Relaxed structures: CaScTiPt2

Films of CaScTiPt2 with (100) faces were cut to different thicknesses. Each has the bulk's composition, and bare surfaces. The in-plane lattice was held at the bulk's, and all atoms relaxed.

CaScTiPt2 (I-4m2), relaxed in PBEsol (our DFT code):
{"group": "I-4m2", "cell": {"a": 4.373, "c": 10.845}, "sites": [["Ca", "2a", 0, 0, 0], ["Pt", "4e", 0, 0, 0.3798], ["Sc", "2c", 0, 0.5, 0.25], ["Ti", "2d", 0, 0.5, 0.75]]}

CaScTiPt2 (I-4m2), relaxed in r2SCAN+SOC (our DFT code):
{"group": "I-4m2", "cell": {"a": 4.398, "c": 10.915}, "sites": [["Ca", "2a", 0, 0, 0], ["Pt", "4e", 0, 0, 0.3803], ["Sc", "2c", 0, 0.5, 0.25], ["Ti", "2d", 0, 0.5, 0.75]]}

CaScTiPt2 (I-4m2), relaxed in rev-vdW-DF2 (CP2K):
{"group": "I-4m2", "cell": {"a": 4.397, "c": 10.992}, "sites": [["Ca", "2a", 0, 0, 0], ["Pt", "4e", 0, 0, 0.3796], ["Sc", "2c", 0, 0.5, 0.25], ["Ti", "2d", 0, 0.5, 0.75]]}

The (100) surface of CaScTiPt2 (I-4m2), 6.6 Å film, relaxed in r2SCAN (our DFT code):
15
Lattice="4.4058 0 0 0 10.9214 0 0 0 17.3705" pbc="T T F"
Sc 0 2.634 6.428
Pt 2.203 9.545 6.5
Ti 0 8.271 6.565
Pt 2.203 1.231 6.714
Ca 2.203 5.539 6.842
Ca 0 0.063 8.685
Ti 2.203 2.697 8.685
Pt 0 4.062 8.685
Pt 0 6.846 8.685
Sc 2.203 8.342 8.685
Ca 2.203 5.539 10.528
Pt 2.203 1.231 10.657
Ti 0 8.271 10.805
Sc 0 2.634 10.942
Pt 2.203 9.545 10.871

The (100) surface of CaScTiPt2 (I-4m2), 6.6 Å film, relaxed in PBEsol (our DFT code):
15
Lattice="4.3732 0 0 0 10.845 0 0 0 17.3705" pbc="T T F"
Sc 0 2.614 6.442
Pt 2.187 9.476 6.509
Ti 0 8.211 6.572
Pt 2.187 1.221 6.732
Ca 2.187 5.502 6.86
Ca 0 0.059 8.685
Ti 2.187 2.689 8.685
Pt 0 4.043 8.685
Pt 0 6.794 8.685
Sc 2.187 8.281 8.685
Ca 2.187 5.502 10.51
Pt 2.187 1.221 10.638
Ti 0 8.211 10.798
Sc 0 2.614 10.929
Pt 2.187 9.476 10.862

The (100) surface of CaScTiPt2 (I-4m2), 6.6 Å film, relaxed in r2SCAN+SOC (our DFT code):
15
Lattice="4.3981 0 0 0 10.9149 0 0 0 17.3705" pbc="T T F"
Sc 0 2.627 6.432
Pt 2.199 9.545 6.498
Ti 0 8.27 6.563
Pt 2.199 1.225 6.716
Ca 2.199 5.533 6.846
Ca 0 0.061 8.685
Ti 2.199 2.694 8.685
Pt 0 4.067 8.685
Pt 0 6.843 8.685
Sc 2.199 8.338 8.685
Ca 2.199 5.533 10.524
Pt 2.199 1.225 10.654
Ti 0 8.27 10.807
Sc 0 2.627 10.938
Pt 2.199 9.545 10.873

The (100) surface of CaScTiPt2 (I-4m2), 6.6 Å film, relaxed in rev-vdW-DF2 (CP2K):
15
Lattice="4.3965 0 0 0 10.9918 0 0 0 17.3705" pbc="T T F"
Sc 0 2.657 6.414
Ti 0 8.309 6.527
Pt 2.198 9.604 6.489
Pt 2.198 1.244 6.719
Ca 2.198 5.577 6.821
Ca 0 0.04 8.685
Ti 2.198 2.732 8.685
Pt 0 4.099 8.685
Pt 0 6.899 8.685
Sc 2.198 8.39 8.685
Ca 2.198 5.577 10.549
Pt 2.198 1.244 10.651
Ti 0 8.309 10.844
Pt 2.198 9.604 10.881
Sc 0 2.657 10.957

The (100) surface of CaScTiPt2 (I-4m2), 8.7 Å film, relaxed in r2SCAN (our DFT code):
20
Lattice="4.4058 0 0 0 10.9214 0 0 0 19.5558" pbc="T T F"
Sc 0 2.527 6.308
Ti 0 8.274 6.634
Pt 2.203 9.494 6.613
Pt 2.203 1.161 6.739
Ca 2.203 5.606 6.802
Pt 0 4.138 8.415
Ti 2.203 2.756 8.567
Ca 0 0.045 8.729
Pt 0 6.829 8.684
Sc 2.203 8.315 8.831
Sc 0 2.855 10.725
Ca 2.203 5.506 10.826
Pt 2.203 1.368 10.872
Ti 0 8.217 10.989
Pt 2.203 9.599 11.141
Ca 0 0.145 12.754
Pt 0 6.622 12.817
Ti 2.203 2.813 12.922
Pt 0 4.034 12.943
Sc 2.203 7.988 13.248

The (100) surface of CaScTiPt2 (I-4m2), 8.7 Å film, relaxed in PBEsol (our DFT code):
20
Lattice="4.3732 0 0 0 10.845 0 0 0 19.5558" pbc="T T F"
Sc 0 2.518 6.325
Pt 2.187 9.426 6.636
Ti 0 8.207 6.654
Pt 2.187 1.155 6.751
Ca 2.187 5.572 6.832
Pt 0 4.111 8.423
Ti 2.187 2.74 8.574
Ca 0 0.041 8.72
Pt 0 6.78 8.702
Sc 2.187 8.252 8.842
Sc 0 2.829 10.714
Ca 2.187 5.464 10.836
Pt 2.187 1.358 10.854
Ti 0 8.162 10.982
Pt 2.187 9.534 11.133
Ca 0 0.15 12.724
Pt 0 6.578 12.805
Ti 2.187 2.784 12.902
Pt 0 4.003 12.92
Sc 2.187 7.94 13.231

The (100) surface of CaScTiPt2 (I-4m2), 8.7 Å film, relaxed in r2SCAN+SOC (our DFT code):
20
Lattice="4.3981 0 0 0 10.9149 0 0 0 19.5558" pbc="T T F"
Sc 0 2.521 6.318
Ti 0 8.272 6.643
Pt 2.199 9.494 6.611
Pt 2.199 1.154 6.749
Ca 2.199 5.602 6.803
Pt 0 4.142 8.419
Ti 2.199 2.754 8.57
Ca 0 0.046 8.736
Pt 0 6.819 8.682
Sc 2.199 8.312 8.828
Sc 0 2.854 10.728
Ca 2.199 5.504 10.82
Pt 2.199 1.362 10.874
Ti 0 8.211 10.986
Pt 2.199 9.599 11.137
Ca 0 0.145 12.753
Pt 0 6.612 12.807
Ti 2.199 2.815 12.912
Pt 0 4.037 12.945
Sc 2.199 7.979 13.238

The (100) surface of CaScTiPt2 (I-4m2), 8.7 Å film, relaxed in rev-vdW-DF2 (CP2K):
20
Lattice="4.3965 0 0 0 10.9918 0 0 0 19.5558" pbc="T T F"
Sc 0 2.57 6.299
Ti 0 8.306 6.609
Pt 2.198 9.56 6.605
Pt 2.198 1.185 6.728
Ca 2.198 5.639 6.783
Pt 0 4.162 8.431
Ti 2.198 2.776 8.579
Ca 0 0.035 8.722
Pt 0 6.873 8.695
Sc 2.198 8.358 8.822
Sc 0 2.862 10.734
Ca 2.198 5.531 10.834
Pt 2.198 1.377 10.861
Ti 0 8.271 10.977
Pt 2.198 9.658 11.124
Ca 0 0.144 12.773
Pt 0 6.68 12.828
Ti 2.198 2.81 12.947
Pt 0 4.064 12.95
Sc 2.198 8.066 13.256

The (100) surface of CaScTiPt2 (I-4m2), 10.9 Å film, relaxed in r2SCAN (our DFT code):
25
Lattice="4.4058 0 0 0 10.9214 0 0 0 21.7411" pbc="T T F"
Sc 0 2.537 6.372
Pt 2.203 9.5 6.538
Ti 0 8.268 6.578
Pt 2.203 1.17 6.753
Ca 2.203 5.53 6.828
Pt 0 4.106 8.515
Ti 2.203 2.74 8.635
Pt 0 6.797 8.65
Ca 0 0.057 8.735
Sc 2.203 8.264 8.715
Pt 2.203 1.403 10.871
Sc 0 2.855 10.871
Ca 2.203 5.491 10.871
Ti 0 8.218 10.871
Pt 2.203 9.693 10.871
Ca 0 0.057 13.006
Sc 2.203 8.264 13.026
Ti 2.203 2.74 13.106
Pt 0 6.797 13.091
Pt 0 4.106 13.226
Ca 2.203 5.53 14.913
Pt 2.203 1.17 14.988
Ti 0 8.268 15.163
Pt 2.203 9.5 15.203
Sc 0 2.537 15.369

The (100) surface of CaScTiPt2 (I-4m2), 10.9 Å film, relaxed in PBEsol (our DFT code):
25
Lattice="4.3732 0 0 0 10.845 0 0 0 21.7411" pbc="T T F"
Sc 0 2.532 6.4
Ti 0 8.199 6.598
Pt 2.187 9.436 6.566
Pt 2.187 1.169 6.776
Ca 2.187 5.492 6.859
Pt 0 4.079 8.535
Ca 0 0.049 8.732
Ti 2.187 2.722 8.656
Pt 0 6.747 8.668
Sc 2.187 8.203 8.728
Pt 2.187 1.391 10.871
Sc 0 2.831 10.871
Ca 2.187 5.458 10.871
Ti 0 8.16 10.871
Pt 2.187 9.622 10.871
Ca 0 0.049 13.009
Sc 2.187 8.203 13.013
Ti 2.187 2.722 13.085
Pt 0 6.747 13.073
Pt 0 4.079 13.206
Ca 2.187 5.492 14.882
Pt 2.187 1.169 14.965
Ti 0 8.199 15.143
Pt 2.187 9.436 15.175
Sc 0 2.532 15.341

The (100) surface of CaScTiPt2 (I-4m2), 10.9 Å film, relaxed in r2SCAN+SOC (our DFT code):
25
Lattice="4.3981 0 0 0 10.9149 0 0 0 21.7411" pbc="T T F"
Sc 0 2.531 6.384
Pt 2.199 9.499 6.534
Ti 0 8.266 6.582
Pt 2.199 1.163 6.764
Ca 2.199 5.527 6.832
Pt 0 4.113 8.521
Ti 2.199 2.738 8.64
Ca 0 0.056 8.737
Pt 0 6.791 8.651
Sc 2.199 8.26 8.713
Pt 2.199 1.392 10.871
Sc 0 2.85 10.871
Ca 2.199 5.491 10.871
Ti 0 8.214 10.871
Pt 2.199 9.687 10.871
Ca 0 0.056 13.004
Sc 2.199 8.26 13.028
Ti 2.199 2.738 13.101
Pt 0 6.791 13.09
Pt 0 4.113 13.22
Ca 2.199 5.527 14.909
Pt 2.199 1.163 14.977
Ti 0 8.266 15.16
Pt 2.199 9.499 15.207
Sc 0 2.531 15.357

The (100) surface of CaScTiPt2 (I-4m2), 10.9 Å film, relaxed in rev-vdW-DF2 (CP2K):
25
Lattice="4.3965 0 0 0 10.9918 0 0 0 21.7411" pbc="T T F"
Sc 0 2.576 6.362
Ti 0 8.292 6.54
Pt 2.198 9.561 6.524
Pt 2.198 1.189 6.76
Ca 2.198 5.567 6.794
Pt 0 4.137 8.525
Ca 0 0.041 8.721
Ti 2.198 2.764 8.65
Pt 0 6.847 8.655
Sc 2.198 8.315 8.706
Pt 2.198 1.405 10.871
Sc 0 2.866 10.871
Ca 2.198 5.536 10.871
Ti 0 8.273 10.871
Pt 2.198 9.745 10.871
Ca 0 0.041 13.02
Sc 2.198 8.315 13.035
Ti 2.198 2.764 13.091
Pt 0 6.847 13.086
Pt 0 4.137 13.216
Ca 2.198 5.567 14.947
Pt 2.198 1.189 14.981
Ti 0 8.292 15.201
Pt 2.198 9.561 15.217
Sc 0 2.576 15.379

The (100) surface of CaScTiPt2 (I-4m2), 13.1 Å film, relaxed in r2SCAN (our DFT code):
30
Lattice="4.4058 0 0 0 10.9214 0 0 0 23.9263" pbc="T T F"
Sc 0 2.508 6.352
Pt 2.203 9.475 6.54
Ti 0 8.25 6.584
Pt 2.203 1.143 6.75
Ca 2.203 5.539 6.803
Pt 0 4.106 8.469
Ti 2.203 2.736 8.607
Ca 0 0.03 8.731
Pt 0 6.798 8.653
Sc 2.203 8.265 8.737
Sc 0 2.81 10.793
Pt 2.203 1.368 10.87
Ca 2.203 5.517 10.862
Ti 0 8.236 10.906
Pt 2.203 9.669 10.929
Ti 2.203 2.775 13.02
Pt 0 4.209 12.997
Ca 0 0.057 13.065
Pt 0 6.829 13.056
Sc 2.203 8.27 13.133
Sc 0 2.805 15.189
Ca 2.203 5.49 15.195
Pt 2.203 1.337 15.274
Ti 0 8.196 15.32
Pt 2.203 9.567 15.458
Ca 0 0.079 17.124
Pt 0 6.604 17.176
Ti 2.203 2.789 17.343
Pt 0 4.014 17.386
Sc 2.203 7.969 17.574

The (100) surface of CaScTiPt2 (I-4m2), 13.1 Å film, relaxed in PBEsol (our DFT code):
30
Lattice="4.3732 0 0 0 10.845 0 0 0 23.9263" pbc="T T F"
Sc 0 2.504 6.383
Ti 0 8.183 6.612
Pt 2.187 9.412 6.578
Pt 2.187 1.144 6.777
Ca 2.187 5.505 6.844
Pt 0 4.081 8.494
Ti 2.187 2.72 8.63
Ca 0 0.021 8.734
Pt 0 6.752 8.684
Sc 2.187 8.205 8.761
Sc 0 2.786 10.796
Pt 2.187 1.356 10.867
Ca 2.187 5.479 10.869
Ti 0 8.173 10.922
Pt 2.187 9.595 10.94
Ti 2.187 2.751 13.004
Pt 0 4.172 12.987
Ca 0 0.056 13.058
Pt 0 6.778 13.059
Sc 2.187 8.209 13.13
Pt 2.187 1.329 15.242
Sc 0 2.782 15.166
Ca 2.187 5.443 15.192
Ti 0 8.143 15.296
Pt 2.187 9.504 15.433
Ca 0 0.083 17.082
Pt 0 6.566 17.15
Ti 2.187 2.76 17.314
Pt 0 3.989 17.348
Sc 2.187 7.926 17.543

The (100) surface of CaScTiPt2 (I-4m2), 13.1 Å film, relaxed in r2SCAN+SOC (our DFT code):
30
Lattice="4.3981 0 0 0 10.9149 0 0 0 23.9263" pbc="T T F"
Sc 0 2.506 6.361
Pt 2.199 9.474 6.543
Ti 0 8.247 6.596
Pt 2.199 1.137 6.758
Ca 2.199 5.538 6.809
Pt 0 4.11 8.473
Ti 2.199 2.732 8.609
Ca 0 0.03 8.735
Pt 0 6.79 8.657
Sc 2.199 8.262 8.741
Sc 0 2.806 10.793
Pt 2.199 1.362 10.871
Ca 2.199 5.513 10.861
Ti 0 8.231 10.91
Pt 2.199 9.667 10.933
Ti 2.199 2.774 13.017
Pt 0 4.209 12.993
Ca 0 0.056 13.065
Pt 0 6.819 13.055
Sc 2.199 8.264 13.133
Sc 0 2.804 15.185
Ca 2.199 5.488 15.191
Pt 2.199 1.332 15.269
Ti 0 8.189 15.317
Pt 2.199 9.567 15.453
Ca 0 0.081 17.117
Pt 0 6.595 17.168
Ti 2.199 2.79 17.33
Pt 0 4.017 17.383
Sc 2.199 7.964 17.566

The (100) surface of CaScTiPt2 (I-4m2), 13.1 Å film, relaxed in rev-vdW-DF2 (CP2K):
30
Lattice="4.3965 0 0 0 10.9918 0 0 0 23.9263" pbc="T T F"
Sc 0 2.556 6.334
Pt 2.198 9.539 6.544
Ti 0 8.277 6.564
Pt 2.198 1.168 6.74
Ca 2.198 5.583 6.779
Pt 0 4.137 8.476
Ti 2.198 2.759 8.61
Ca 0 0.013 8.714
Pt 0 6.847 8.677
Sc 2.198 8.313 8.744
Sc 0 2.822 10.785
Pt 2.198 1.373 10.852
Ca 2.198 5.549 10.86
Ti 0 8.284 10.92
Pt 2.198 9.722 10.936
Ti 2.198 2.788 13.006
Pt 0 4.227 12.991
Ca 0 0.053 13.066
Pt 0 6.869 13.074
Sc 2.198 8.318 13.141
Pt 2.198 1.351 15.249
Sc 0 2.817 15.182
Ca 2.198 5.508 15.213
Ti 0 8.255 15.316
Pt 2.198 9.633 15.45
Ca 0 0.087 17.147
Pt 0 6.664 17.187
Ti 2.198 2.782 17.362
Pt 0 4.043 17.382
Sc 2.198 8.052 17.592
